Relaxed structures: PbFCl

The amount of In in strained PbFCl was varied, by putting it in place of one Pb atom in cells of 24 and 12 atoms. In each cell the atoms and the lattice normal to the strained plane relaxed.

PbFCl (P4/nmm), under -1.5% of biaxial strain in the (001) plane, relaxed in PBE (Quantum ESPRESSO):
{"group": "P4/nmm", "origin": 2, "cell": {"a": 4.081, "c": 7.558}, "sites": [["Cl", "2c", 0.25, 0.25, 0.3512], ["F", "2a", 0.25, 0.75, 0], ["Pb", "2c", 0.25, 0.25, 0.7961]]}

PbFCl (P4/nmm), under -1.5% of biaxial strain in the (001) plane, relaxed in LDA (CP2K) (doubtful: it relaxed to a cell whose proportions differ from the given one's by over 8%):
{"group": "P4/nmm", "origin": 2, "cell": {"a": 4.081, "c": 6.908}, "sites": [["Cl", "2c", 0.25, 0.25, 0.3507], ["F", "2a", 0.25, 0.75, 0], ["Pb", "2c", 0.25, 0.25, 0.7934]]}

In substituting for Pb in PbFCl (P4/nmm), under -1.5% of biaxial strain in the (001) plane, 12.5% In, spin-polarized, relaxed in PBE (Quantum ESPRESSO):
{"group": "I4mm", "cell": {"a": 8.162, "c": 15.049}, "sites": [["Cl", "2a", 0, 0, 0.3224], ["Cl", "2a", 0, 0, 0.8282], ["Cl", "4b", 0, 0.5, 0.3248], ["Cl", "8c", 0.2479, 0.2479, 0.6751], ["F", "8d", 0, 0.242, 0.5011], ["F", "8d", 0, 0.253, 0.0006], ["In", "2a", 0, 0, 0.5851], ["Pb", "2a", 0, 0, 0.105], ["Pb", "4b", 0, 0.5, 0.1058], ["Pb", "8c", 0.248, 0.248, 0.8977]]}

In substituting for Pb in PbFCl (P4/nmm), under -1.5% of biaxial strain in the (001) plane, 12.5% In, spin-polarized, relaxed in LDA (CP2K) (doubtful: it relaxed to a cell whose proportions differ from the given one's by over 8%):
{"group": "I4mm", "cell": {"a": 8.162, "c": 13.715}, "sites": [["Cl", "2a", 0, 0, 0.3237], ["Cl", "2a", 0, 0, 0.8208], ["Cl", "4b", 0, 0.5, 0.3259], ["Cl", "8c", 0.2493, 0.2493, 0.6747], ["F", "8d", 0, 0.2419, 0.5022], ["F", "8d", 0, 0.2514, 0.9996], ["In", "2a", 0, 0, 0.5948], ["Pb", "2a", 0, 0, 0.1056], ["Pb", "4b", 0, 0.5, 0.1053], ["Pb", "8c", 0.2492, 0.2492, 0.8967]]}

In substituting for Pb in PbFCl (P4/nmm), under -1.5% of biaxial strain in the (001) plane, 25% In, spin-polarized, relaxed in PBE (Quantum ESPRESSO):
12
Lattice="4.0811 -4.0811 0 4.0811 4.0811 0 -4.0811 0 7.5189" pbc="T T T"
Pb 2.041 0 1.513
Pb 6.122 0 1.513
Cl 4.081 2.041 2.541
Cl 4.081 -2.041 2.685
Cl -2.041 0 4.956
Cl 2.041 0 4.956
Pb 0 2.041 5.918
In 0 -2.041 6.117
F 0 -4.015 7.488
F -1.974 -2.041 7.488
F 1.974 -2.041 7.488
F 0 -0.066 7.488

In substituting for Pb in PbFCl (P4/nmm), under -1.5% of biaxial strain in the (001) plane, 25% In, spin-polarized, relaxed in LDA (CP2K) (doubtful: it relaxed to a cell whose proportions differ from the given one's by over 8%):
12
Lattice="4.0811 -4.0811 0 4.0811 4.0811 0 -4.0811 0 6.8095" pbc="T T T"
Pb 2.041 0 1.389
Pb 6.122 0 1.389
Cl 4.081 2.041 2.345
Cl 4.081 -2.041 2.438
Cl -2.041 0 4.491
Cl 2.041 0 4.491
In 0 -2.041 5.423
Pb 0 2.041 5.38
F 0 -4.002 6.783
F -1.962 -2.041 6.783
F 1.962 -2.041 6.783
F 0 -0.079 6.783
